Relaxed structures: Ta2C

Biaxial strain was applied to Ta2C in the (11-20) plane. Positive strain is tensile. The atoms and the rest of the lattice relaxed, so that the only stress is the imposed one.

Ta2C (P-3m1), relaxed in SCAN+rVV10 (VASP):
{"group": "P-3m1", "cell": {"a": 3.095, "c": 4.906}, "sites": [["C", "1a", 0, 0, 0], ["Ta", "2d", "1/3", "2/3", 0.2541]]}

Ta2C (P-3m1), relaxed in vdW-DF-C09 (SIESTA):
{"group": "P-3m1", "cell": {"a": 3.099, "c": 4.926}, "sites": [["C", "1a", 0, 0, 0], ["Ta", "2d", "1/3", "2/3", 0.2543]]}

Ta2C (P-3m1), -0.8% biaxial strain in the (11-20) plane, relaxed in r2SCAN (our DFT code):
{"group": "C2/m", "cell": {"a": 5.345, "b": 3.127, "c": 4.902, "beta": 90.0}, "sites": [["C", "2a", 0, 0, 0], ["Ta", "4i", 0.1666, 0.5, 0.746]]}

Ta2C (P-3m1), -0.8% biaxial strain in the (11-20) plane, relaxed in PBEsol (our DFT code):
{"group": "C2/m", "cell": {"a": 5.319, "b": 3.111, "c": 4.881, "beta": 90.0}, "sites": [["C", "2a", 0, 0, 0], ["Ta", "4i", 0.1665, 0.5, 0.7464]]}

Ta2C (P-3m1), -0.8% biaxial strain in the (11-20) plane, relaxed in LDA (VASP):
{"group": "C2/m", "cell": {"a": 5.298, "b": 3.1, "c": 4.861, "beta": 90.0}, "sites": [["C", "2a", 0, 0, 0], ["Ta", "4i", 0.1664, 0.5, 0.746]]}

Ta2C (P-3m1), -0.8% biaxial strain in the (11-20) plane, relaxed in SCAN+rVV10 (VASP):
{"group": "C2/m", "cell": {"a": 5.318, "b": 3.111, "c": 4.867, "beta": 90.0}, "sites": [["C", "2a", 0, 0, 0], ["Ta", "4i", 0.1665, 0.5, 0.7451]]}

Ta2C (P-3m1), -0.8% biaxial strain in the (11-20) plane, relaxed in r2SCAN+SOC (our DFT code):
{"group": "C2/m", "cell": {"a": 5.341, "b": 3.125, "c": 4.902, "beta": 90.0}, "sites": [["C", "2a", 0, 0, 0], ["Ta", "4i", 0.1666, 0.5, 0.7461]]}

Ta2C (P-3m1), -0.8% biaxial strain in the (11-20) plane, relaxed in HSE06 (our DFT code):
{"group": "C2/m", "cell": {"a": 5.333, "b": 3.122, "c": 4.898, "beta": 90.0}, "sites": [["C", "2a", 0, 0, 0], ["Ta", "4i", 0.1667, 0.5, 0.7468]]}

Ta2C (P-3m1), +0.8% biaxial strain in the (11-20) plane, relaxed in r2SCAN (our DFT code):
{"group": "C2/m", "cell": {"a": 5.431, "b": 3.095, "c": 4.982, "beta": 90.0}, "sites": [["C", "2a", 0, 0, 0], ["Ta", "4i", 0.1667, 0.5, 0.7474]]}

Ta2C (P-3m1), +0.8% biaxial strain in the (11-20) plane, relaxed in PBEsol (our DFT code):
{"group": "C2/m", "cell": {"a": 5.404, "b": 3.08, "c": 4.96, "beta": 90.0}, "sites": [["C", "2a", 0, 0, 0], ["Ta", "4i", 0.1668, 0.5, 0.7478]]}

Ta2C (P-3m1), +0.8% biaxial strain in the (11-20) plane, relaxed in LDA (VASP):
{"group": "C2/m", "cell": {"a": 5.384, "b": 3.067, "c": 4.939, "beta": 90.0}, "sites": [["C", "2a", 0, 0, 0], ["Ta", "4i", 0.1669, 0.5, 0.7474]]}

Ta2C (P-3m1), +0.8% biaxial strain in the (11-20) plane, relaxed in SCAN+rVV10 (VASP):
{"group": "C2/m", "cell": {"a": 5.403, "b": 3.078, "c": 4.945, "beta": 90.0}, "sites": [["C", "2a", 0, 0, 0], ["Ta", "4i", 0.1667, 0.5, 0.7466]]}

Ta2C (P-3m1), +0.8% biaxial strain in the (11-20) plane, relaxed in r2SCAN+SOC (our DFT code):
{"group": "C2/m", "cell": {"a": 5.427, "b": 3.093, "c": 4.981, "beta": 90.0}, "sites": [["C", "2a", 0, 0, 0], ["Ta", "4i", 0.1666, 0.5, 0.7474]]}

Ta2C (P-3m1), +0.8% biaxial strain in the (11-20) plane, relaxed in HSE06 (our DFT code):
{"group": "C2/m", "cell": {"a": 5.419, "b": 3.087, "c": 4.977, "beta": 90.0}, "sites": [["C", "2a", 0, 0, 0], ["Ta", "4i", 0.1667, 0.5, 0.7485]]}

Ta2C (P-3m1), +1.6% biaxial strain in the (11-20) plane, relaxed in r2SCAN (our DFT code):
{"group": "C2/m", "cell": {"a": 5.474, "b": 3.08, "c": 5.021, "beta": 90.0}, "sites": [["C", "2a", 0, 0, 0], ["Ta", "4i", 0.1665, 0.5, 0.7481]]}

Ta2C (P-3m1), +1.6% biaxial strain in the (11-20) plane, relaxed in PBEsol (our DFT code):
{"group": "C2/m", "cell": {"a": 5.447, "b": 3.065, "c": 4.999, "beta": 90.0}, "sites": [["C", "2a", 0, 0, 0], ["Ta", "4i", 0.167, 0.5, 0.7486]]}

Ta2C (P-3m1), +1.6% biaxial strain in the (11-20) plane, relaxed in LDA (VASP):
{"group": "C2/m", "cell": {"a": 5.426, "b": 3.052, "c": 4.978, "beta": 90.0}, "sites": [["C", "2a", 0, 0, 0], ["Ta", "4i", 0.1671, 0.5, 0.7482]]}

Ta2C (P-3m1), +1.6% biaxial strain in the (11-20) plane, relaxed in SCAN+rVV10 (VASP):
{"group": "C2/m", "cell": {"a": 5.446, "b": 3.062, "c": 4.985, "beta": 90.0}, "sites": [["C", "2a", 0, 0, 0], ["Ta", "4i", 0.1667, 0.5, 0.7473]]}

Ta2C (P-3m1), +1.6% biaxial strain in the (11-20) plane, relaxed in r2SCAN+SOC (our DFT code):
{"group": "C2/m", "cell": {"a": 5.47, "b": 3.079, "c": 5.021, "beta": 90.0}, "sites": [["C", "2a", 0, 0, 0], ["Ta", "4i", 0.1665, 0.5, 0.7481]]}

Ta2C (P-3m1), +1.6% biaxial strain in the (11-20) plane, relaxed in HSE06 (our DFT code):
{"group": "C2/m", "cell": {"a": 5.462, "b": 3.072, "c": 5.017, "beta": 90.0}, "sites": [["C", "2a", 0, 0, 0], ["Ta", "4i", 0.1669, 0.5, 0.7494]]}

Ta2C (P-3m1), +1.6% biaxial strain in the (11-20) plane, relaxed in vdW-DF-C09 (SIESTA):
{"group": "C2/m", "cell": {"a": 5.453, "b": 3.068, "c": 5.004, "beta": 90.0}, "sites": [["C", "2a", 0, 0, 0], ["Ta", "4i", 0.167, 0.5, 0.747]]}

Ta2C (P-3m1), +1.6% biaxial strain in the (11-20) plane, other dimensions held, relaxed in r2SCAN (our DFT code):
{"group": "C2/m", "cell": {"a": 5.474, "b": 3.111, "c": 5.021, "beta": 90.0}, "sites": [["C", "2a", 0, 0, 0], ["Ta", "4i", 0.1666, 0.5, 0.7485]]}

Ta2C (P-3m1), +1.6% biaxial strain in the (11-20) plane, other dimensions held, relaxed in PBEsol (our DFT code):
{"group": "C2/m", "cell": {"a": 5.447, "b": 3.095, "c": 4.999, "beta": 90.0}, "sites": [["C", "2a", 0, 0, 0], ["Ta", "4i", 0.1668, 0.5, 0.749]]}

Ta2C (P-3m1), +1.6% biaxial strain in the (11-20) plane, other dimensions held, relaxed in LDA (VASP):
{"group": "C2/m", "cell": {"a": 5.426, "b": 3.084, "c": 4.978, "beta": 90.0}, "sites": [["C", "2a", 0, 0, 0], ["Ta", "4i", 0.1669, 0.5, 0.7487]]}

Ta2C (P-3m1), +1.6% biaxial strain in the (11-20) plane, other dimensions held, relaxed in SCAN+rVV10 (VASP):
{"group": "C2/m", "cell": {"a": 5.446, "b": 3.095, "c": 4.985, "beta": 90.0}, "sites": [["C", "2a", 0, 0, 0], ["Ta", "4i", 0.1666, 0.5, 0.7478]]}

Ta2C (P-3m1), +1.6% biaxial strain in the (11-20) plane, other dimensions held, relaxed in r2SCAN+SOC (our DFT code):
{"group": "C2/m", "cell": {"a": 5.47, "b": 3.109, "c": 5.021, "beta": 90.0}, "sites": [["C", "2a", 0, 0, 0], ["Ta", "4i", 0.1665, 0.5, 0.7486]]}

Ta2C (P-3m1), +1.6% biaxial strain in the (11-20) plane, other dimensions held, relaxed in HSE06 (our DFT code):
{"group": "C2/m", "cell": {"a": 5.462, "b": 3.104, "c": 5.017, "beta": 90.0}, "sites": [["C", "2a", 0, 0, 0], ["Ta", "4i", 0.1667, 0.5, 0.7498]]}
